Crystal record: VSnSSe3 (P3m1)

The starting structure is that of SnSe2 (P-3m1), with 1/4 of the Se replaced by S and 1/2 of the Sn replaced by V in one ordered arrangement.

The geometry is from PBE+D3(BJ) (GPAW, 550 eV cutoff) under symmetry constraints.

Computing times, on virtual CPUs of a shared server
Method | k-points | One run
PBE+D3(BJ) (GPAW) | 12×12×3 | 2.5 min on 4 CPUs
r2SCAN+rVV10 (VASP) | 12×12×3 | not given
One run is the wall time to compute the 6-atom cell from scratch, at fixed geometry with those k-points, plus any analysis of its bands, orbitals and charges, which differs between methods.

A machine-learned potential finds that this structure, once disturbed, distorts and gains at least 10 meV per atom. The density of states is a broadened average over interpolated bands, and can be 20% or more from the value at the Fermi level itself. The formation energy's elemental references include the S8 molecule. Bulk VSnSSe3 was computed with parallel spins. At its relaxed geometry under PBE+D3(BJ), one antiparallel start ends about 60 meV per magnetic atom higher, and no other order was tried.

The crystal is trigonal (P3m1). Its primitive cell in extended XYZ format, in Å:
6
Lattice="3.5909 0 0 -1.7955 3.1098 0 0 0 11.6295" pbc="T T T"
S 0 2.073 4.215
V 0 0 0.038
Se 1.795 1.037 7.395
Se 0 2.073 10.206
Se 1.795 1.037 1.493
Sn 0 0 5.727

Method | Formation energy (eV/atom) | Spin moment per atom (μB) | Volume per atom (Å³) | Density of states at E_F (states/eV per atom)
PBE+D3(BJ) | −0.503 | 0.18 | 21.64 | 0.34

It has no band gap in PBE+D3(BJ), and the states at the Fermi level are mainly V d.